Relaxed structures: MnCoTe2

Biaxial strain was applied to MnCoTe2 in the (001) plane. Positive strain is tensile. Indices refer to the conventional cell of the ordered crystal (Pmma). On the hexagonal axes of the simpler crystal in which Mn and Co aren't told apart, (001) is of the type {10-10}. The atoms and the rest of the lattice relaxed, so that the only stress is the imposed one.

MnCoTe2 (Pmma), -1% biaxial strain in the (001) plane, spin-polarized, relaxed in PBEsol (VASP):
{"group": "Pmma", "cell": {"a": 5.232, "b": 3.846, "c": 6.961}, "sites": [["Co", "2a", 0, 0, 0], ["Mn", "2d", 0, 0.5, 0.5], ["Te", "2e", 0.25, 0, 0.6824], ["Te", "2f", 0.25, 0.5, 0.1627]]}

MnCoTe2 (Pmma), -2% biaxial strain in the (001) plane, spin-polarized, relaxed in PBEsol (VASP):
{"group": "Pmma", "cell": {"a": 5.179, "b": 3.808, "c": 7.0}, "sites": [["Co", "2a", 0, 0, 0], ["Mn", "2d", 0, 0.5, 0.5], ["Te", "2e", 0.25, 0, 0.683], ["Te", "2f", 0.25, 0.5, 0.1644]]}

MnCoTe2 (Pmma), -3% biaxial strain in the (001) plane, spin-polarized, relaxed in PBEsol (VASP):
{"group": "Pmma", "cell": {"a": 5.126, "b": 3.769, "c": 7.043}, "sites": [["Co", "2a", 0, 0, 0], ["Mn", "2d", 0, 0.5, 0.5], ["Te", "2e", 0.25, 0, 0.6837], ["Te", "2f", 0.25, 0.5, 0.1662]]}

MnCoTe2 (Pmma), -3% biaxial strain in the (001) plane, other dimensions held, spin-polarized, relaxed in PBEsol (VASP):
{"group": "Pmma", "cell": {"a": 5.126, "b": 3.769, "c": 6.923}, "sites": [["Co", "2a", 0, 0, 0], ["Mn", "2d", 0, 0.5, 0.5], ["Te", "2e", 0.25, 0, 0.6811], ["Te", "2f", 0.25, 0.5, 0.1666]]}
